Relaxed structures: Sc2Ge2O7

In Sc2Ge2O7, one Sc atom in 6 was replaced by Y, Sn or Pb. All runs used one cell of 33 atoms, in which the atoms and the lattice relaxed.

Y substituting for Sc in Sc2Ge2O7 (C2/m), 1 in 6, relaxed in HSE06:
{"group": "C2", "cell": {"a": 12.927, "b": 8.727, "c": 7.367, "beta": 91.63}, "sites": [["Ge", "4c", 0.0548, 0.666, 0.7903], ["Ge", "4c", 0.1099, 0.1729, 0.8746], ["Ge", "4c", 0.2315, 0.1599, 0.4571], ["O", "2a", 0, 0.1885, 0], ["O", "4c", 0.0094, 0.8337, 0.2759], ["O", "4c", 0.0226, 0.5038, 0.2454], ["O", "4c", 0.0606, 0.1675, 0.6504], ["O", "4c", 0.1155, 0.6768, 0.0034], ["O", "4c", 0.146, 0.6172, 0.6288], ["O", "4c", 0.1557, 0.0007, 0.3947], ["O", "4c", 0.1726, 0.3258, 0.3726], ["O", "4c", 0.1745, 0.0075, 0.9491], ["O", "4c", 0.1794, 0.3398, 0.93], ["O", "4c", 0.2293, 0.668, 0.3125], ["Sc", "2b", 0, 0.9819, 0.5], ["Sc", "4c", 0.1665, 0.8592, 0.1692], ["Sc", "4c", 0.1723, 0.4786, 0.156], ["Y", "2b", 0, 0.3749, 0.5]]}

Y substituting for Sc in Sc2Ge2O7 (C2/m), 1 in 6, relaxed in PBEsol:
{"group": "C2", "cell": {"a": 12.861, "b": 8.69, "c": 7.384, "beta": 91.34}, "sites": [["Ge", "4c", 0.0549, 0.665, 0.7909], ["Ge", "4c", 0.1102, 0.1747, 0.872], ["Ge", "4c", 0.2318, 0.1587, 0.4599], ["O", "2a", 0, 0.2001, 0], ["O", "4c", 0.009, 0.8355, 0.2748], ["O", "4c", 0.0235, 0.5011, 0.2425], ["O", "4c", 0.0602, 0.1688, 0.6473], ["O", "4c", 0.1171, 0.6765, 0.0033], ["O", "4c", 0.1425, 0.6118, 0.6205], ["O", "4c", 0.1558, 0.9976, 0.3965], ["O", "4c", 0.1728, 0.0066, 0.95], ["O", "4c", 0.1736, 0.3259, 0.3714], ["O", "4c", 0.1802, 0.344, 0.9264], ["O", "4c", 0.2307, 0.6671, 0.3081], ["Sc", "2b", 0, 0.9815, 0.5], ["Sc", "4c", 0.1656, 0.8599, 0.1691], ["Sc", "4c", 0.1732, 0.4766, 0.1547], ["Y", "2b", 0, 0.3785, 0.5]]}

Y substituting for Sc in Sc2Ge2O7 (C2/m), 1 in 6, relaxed in r2SCAN:
{"group": "C2", "cell": {"a": 12.901, "b": 8.692, "c": 7.398, "beta": 91.81}, "sites": [["Ge", "4c", 0.0552, 0.6647, 0.7904], ["Ge", "4c", 0.109, 0.1748, 0.8734], ["Ge", "4c", 0.2335, 0.1585, 0.458], ["O", "2a", 0, 0.1957, 0], ["O", "4c", 0.0088, 0.834, 0.275], ["O", "4c", 0.0234, 0.5022, 0.2414], ["O", "4c", 0.0596, 0.169, 0.65], ["O", "4c", 0.1177, 0.677, 0.0012], ["O", "4c", 0.1426, 0.6118, 0.6233], ["O", "4c", 0.1563, 0.9994, 0.3966], ["O", "4c", 0.1729, 0.0082, 0.9493], ["O", "4c", 0.1751, 0.3248, 0.3708], ["O", "4c", 0.1795, 0.3425, 0.9259], ["O", "4c", 0.2289, 0.6676, 0.3117], ["Sc", "2b", 0, 0.9821, 0.5], ["Sc", "4c", 0.1659, 0.86, 0.1694], ["Sc", "4c", 0.1734, 0.4773, 0.1545], ["Y", "2b", 0, 0.3789, 0.5]]}

Y substituting for Sc in Sc2Ge2O7 (C2/m), 1 in 6, relaxed in r2SCAN+rVV10:
{"group": "C2", "cell": {"a": 12.842, "b": 8.646, "c": 7.401, "beta": 91.81}, "sites": [["Ge", "4c", 0.0556, 0.6639, 0.7907], ["Ge", "4c", 0.1087, 0.1759, 0.8721], ["Ge", "4c", 0.2342, 0.1578, 0.4594], ["O", "2a", 0, 0.1994, 0], ["O", "4c", 0.0083, 0.8344, 0.2739], ["O", "4c", 0.0236, 0.5008, 0.2389], ["O", "4c", 0.0591, 0.1697, 0.6492], ["O", "4c", 0.1191, 0.6769, 0.0002], ["O", "4c", 0.1408, 0.6098, 0.6196], ["O", "4c", 0.1568, 0.998, 0.3981], ["O", "4c", 0.1719, 0.0082, 0.9491], ["O", "4c", 0.1761, 0.3243, 0.3702], ["O", "4c", 0.1794, 0.3447, 0.9231], ["O", "4c", 0.229, 0.6673, 0.3105], ["Sc", "2b", 0, 0.9817, 0.5], ["Sc", "4c", 0.1654, 0.8607, 0.1694], ["Sc", "4c", 0.1739, 0.4763, 0.1536], ["Y", "2b", 0, 0.3812, 0.5]]}

Sn substituting for Sc in Sc2Ge2O7 (C2/m), 1 in 6, spin-polarized, relaxed in HSE06:
{"group": "C2", "cell": {"a": 12.982, "b": 8.733, "c": 7.339, "beta": 91.66}, "sites": [["Ge", "4c", 0.0556, 0.6653, 0.791], ["Ge", "4c", 0.1101, 0.1738, 0.8758], ["Ge", "4c", 0.2283, 0.1615, 0.4565], ["O", "2a", 0, 0.1866, 0], ["O", "4c", 0.0099, 0.8319, 0.276], ["O", "4c", 0.0192, 0.5001, 0.2451], ["O", "4c", 0.0596, 0.1677, 0.6499], ["O", "4c", 0.113, 0.6757, 0.0086], ["O", "4c", 0.153, 0.6293, 0.6407], ["O", "4c", 0.1545, 0, 0.396], ["O", "4c", 0.1675, 0.327, 0.3753], ["O", "4c", 0.1746, 0.0075, 0.9474], ["O", "4c", 0.18, 0.339, 0.9332], ["O", "4c", 0.2301, 0.6683, 0.3134], ["Sc", "2b", 0, 0.977, 0.5], ["Sc", "4c", 0.1666, 0.859, 0.1691], ["Sc", "4c", 0.1712, 0.4798, 0.1584], ["Sn", "2b", 0, 0.3651, 0.5]]}

Sn substituting for Sc in Sc2Ge2O7 (C2/m), 1 in 6, spin-polarized, relaxed in PBEsol:
{"group": "C2", "cell": {"a": 12.937, "b": 8.725, "c": 7.345, "beta": 91.27}, "sites": [["Ge", "4c", 0.0557, 0.6651, 0.791], ["Ge", "4c", 0.1109, 0.1747, 0.8739], ["Ge", "4c", 0.2277, 0.1609, 0.4591], ["O", "2a", 0, 0.195, 0], ["O", "4c", 0.0098, 0.8338, 0.2747], ["O", "4c", 0.0201, 0.4989, 0.2443], ["O", "4c", 0.0603, 0.1668, 0.647], ["O", "4c", 0.114, 0.675, 0.0088], ["O", "4c", 0.15, 0.6247, 0.631], ["O", "4c", 0.1545, 0.9977, 0.3964], ["O", "4c", 0.1684, 0.3281, 0.3742], ["O", "4c", 0.1737, 0.0061, 0.949], ["O", "4c", 0.1807, 0.3422, 0.9312], ["O", "4c", 0.2319, 0.6679, 0.3088], ["Sc", "2b", 0, 0.9764, 0.5], ["Sc", "4c", 0.1659, 0.8595, 0.169], ["Sc", "4c", 0.1722, 0.4787, 0.1571], ["Sn", "2b", 0, 0.3682, 0.5]]}

Sn substituting for Sc in Sc2Ge2O7 (C2/m), 1 in 6, spin-polarized, relaxed in r2SCAN:
{"group": "C2", "cell": {"a": 12.976, "b": 8.711, "c": 7.362, "beta": 91.82}, "sites": [["Ge", "4c", 0.056, 0.6644, 0.7912], ["Ge", "4c", 0.1095, 0.175, 0.875], ["Ge", "4c", 0.2292, 0.1611, 0.4569], ["O", "2a", 0, 0.1906, 0], ["O", "4c", 0.0096, 0.832, 0.2752], ["O", "4c", 0.0191, 0.4984, 0.2421], ["O", "4c", 0.0587, 0.1684, 0.6495], ["O", "4c", 0.1141, 0.6758, 0.008], ["O", "4c", 0.1517, 0.6262, 0.6379], ["O", "4c", 0.1548, 0.9991, 0.3976], ["O", "4c", 0.1682, 0.3269, 0.3749], ["O", "4c", 0.1737, 0.0077, 0.947], ["O", "4c", 0.18, 0.3409, 0.9307], ["O", "4c", 0.2298, 0.6684, 0.3132], ["Sc", "2b", 0, 0.9763, 0.5], ["Sc", "4c", 0.1664, 0.8599, 0.1694], ["Sc", "4c", 0.1717, 0.4792, 0.1577], ["Sn", "2b", 0, 0.3665, 0.5]]}

Sn substituting for Sc in Sc2Ge2O7 (C2/m), 1 in 6, spin-polarized, relaxed in r2SCAN+rVV10:
{"group": "C2", "cell": {"a": 12.93, "b": 8.668, "c": 7.359, "beta": 91.8}, "sites": [["Ge", "4c", 0.0562, 0.6638, 0.7916], ["Ge", "4c", 0.1093, 0.1756, 0.8737], ["Ge", "4c", 0.2295, 0.1609, 0.458], ["O", "2a", 0, 0.1914, 0], ["O", "4c", 0.0094, 0.8324, 0.2741], ["O", "4c", 0.019, 0.4969, 0.24], ["O", "4c", 0.0584, 0.169, 0.6487], ["O", "4c", 0.1149, 0.6758, 0.0075], ["O", "4c", 0.1505, 0.625, 0.635], ["O", "4c", 0.155, 0.9982, 0.3989], ["O", "4c", 0.1686, 0.3271, 0.3748], ["O", "4c", 0.1731, 0.0074, 0.9463], ["O", "4c", 0.1798, 0.3425, 0.9289], ["O", "4c", 0.23, 0.6684, 0.3122], ["Sc", "2b", 0, 0.9757, 0.5], ["Sc", "4c", 0.1661, 0.8607, 0.1692], ["Sc", "4c", 0.172, 0.4786, 0.1573], ["Sn", "2b", 0, 0.368, 0.5]]}

Pb substituting for Sc in Sc2Ge2O7 (C2/m), 1 in 6, spin-polarized, relaxed in HSE06:
{"group": "C2", "cell": {"a": 13.013, "b": 8.76, "c": 7.366, "beta": 91.9}, "sites": [["Ge", "4c", 0.0556, 0.6663, 0.7908], ["Ge", "4c", 0.1096, 0.1744, 0.8775], ["Ge", "4c", 0.2321, 0.1592, 0.4544], ["O", "2a", 0, 0.1935, 0], ["O", "4c", 0.0097, 0.8319, 0.2771], ["O", "4c", 0.0226, 0.5035, 0.2364], ["O", "4c", 0.0618, 0.1627, 0.652], ["O", "4c", 0.1153, 0.6777, 0.0052], ["O", "4c", 0.1474, 0.6177, 0.6344], ["O", "4c", 0.155, 0.0016, 0.3937], ["O", "4c", 0.1741, 0.0095, 0.9521], ["O", "4c", 0.1777, 0.3257, 0.3657], ["O", "4c", 0.1805, 0.3396, 0.9291], ["O", "4c", 0.2283, 0.668, 0.3151], ["Pb", "2b", 0, 0.3748, 0.5], ["Sc", "2b", 0, 0.9797, 0.5], ["Sc", "4c", 0.1668, 0.8585, 0.1714], ["Sc", "4c", 0.1748, 0.4796, 0.1548]]}

Pb substituting for Sc in Sc2Ge2O7 (C2/m), 1 in 6, spin-polarized, relaxed in PBEsol:
{"group": "C2", "cell": {"a": 12.959, "b": 8.75, "c": 7.378, "beta": 91.56}, "sites": [["Ge", "4c", 0.0557, 0.6661, 0.7914], ["Ge", "4c", 0.1101, 0.1755, 0.8758], ["Ge", "4c", 0.2316, 0.1583, 0.4571], ["O", "2a", 0, 0.2039, 0], ["O", "4c", 0.0096, 0.8338, 0.2758], ["O", "4c", 0.0235, 0.5025, 0.2321], ["O", "4c", 0.0625, 0.1616, 0.6494], ["O", "4c", 0.1168, 0.6776, 0.0055], ["O", "4c", 0.145, 0.614, 0.6273], ["O", "4c", 0.1549, 0.9987, 0.3951], ["O", "4c", 0.173, 0.0087, 0.9541], ["O", "4c", 0.1784, 0.3259, 0.3642], ["O", "4c", 0.1812, 0.3429, 0.9263], ["O", "4c", 0.2295, 0.6672, 0.311], ["Pb", "2b", 0, 0.3776, 0.5], ["Sc", "2b", 0, 0.9786, 0.5], ["Sc", "4c", 0.1662, 0.8589, 0.1717], ["Sc", "4c", 0.1755, 0.4784, 0.1533]]}

Pb substituting for Sc in Sc2Ge2O7 (C2/m), 1 in 6, spin-polarized, relaxed in r2SCAN:
{"group": "C2", "cell": {"a": 12.999, "b": 8.745, "c": 7.391, "beta": 92.07}, "sites": [["Ge", "4c", 0.056, 0.6656, 0.791], ["Ge", "4c", 0.109, 0.1757, 0.8769], ["Ge", "4c", 0.2333, 0.1583, 0.4549], ["O", "2a", 0, 0.199, 0], ["O", "4c", 0.0094, 0.8321, 0.2762], ["O", "4c", 0.0231, 0.5027, 0.2319], ["O", "4c", 0.0612, 0.1624, 0.652], ["O", "4c", 0.117, 0.678, 0.0039], ["O", "4c", 0.1454, 0.6144, 0.6308], ["O", "4c", 0.1555, 0.0005, 0.3954], ["O", "4c", 0.1731, 0.0103, 0.9529], ["O", "4c", 0.1794, 0.3249, 0.3638], ["O", "4c", 0.1804, 0.3418, 0.9257], ["O", "4c", 0.2281, 0.6677, 0.3147], ["Pb", "2b", 0, 0.377, 0.5], ["Sc", "2b", 0, 0.9791, 0.5], ["Sc", "4c", 0.1665, 0.8592, 0.1719], ["Sc", "4c", 0.1756, 0.4789, 0.1536]]}

Pb substituting for Sc in Sc2Ge2O7 (C2/m), 1 in 6, spin-polarized, relaxed in r2SCAN+rVV10:
{"group": "C2", "cell": {"a": 12.946, "b": 8.705, "c": 7.387, "beta": 92.04}, "sites": [["Ge", "4c", 0.0563, 0.665, 0.7912], ["Ge", "4c", 0.1088, 0.1765, 0.8757], ["Ge", "4c", 0.2335, 0.1579, 0.4562], ["O", "2a", 0, 0.2015, 0], ["O", "4c", 0.0091, 0.8325, 0.2751], ["O", "4c", 0.023, 0.5013, 0.2302], ["O", "4c", 0.0609, 0.163, 0.6511], ["O", "4c", 0.118, 0.6779, 0.0033], ["O", "4c", 0.1443, 0.6133, 0.6279], ["O", "4c", 0.1557, 0.9993, 0.3968], ["O", "4c", 0.1723, 0.0101, 0.9525], ["O", "4c", 0.1798, 0.3247, 0.3637], ["O", "4c", 0.1802, 0.3436, 0.9236], ["O", "4c", 0.2283, 0.6675, 0.3135], ["Pb", "2b", 0, 0.3786, 0.5], ["Sc", "2b", 0, 0.9785, 0.5], ["Sc", "4c", 0.1661, 0.8598, 0.1718], ["Sc", "4c", 0.1758, 0.4783, 0.153]]}
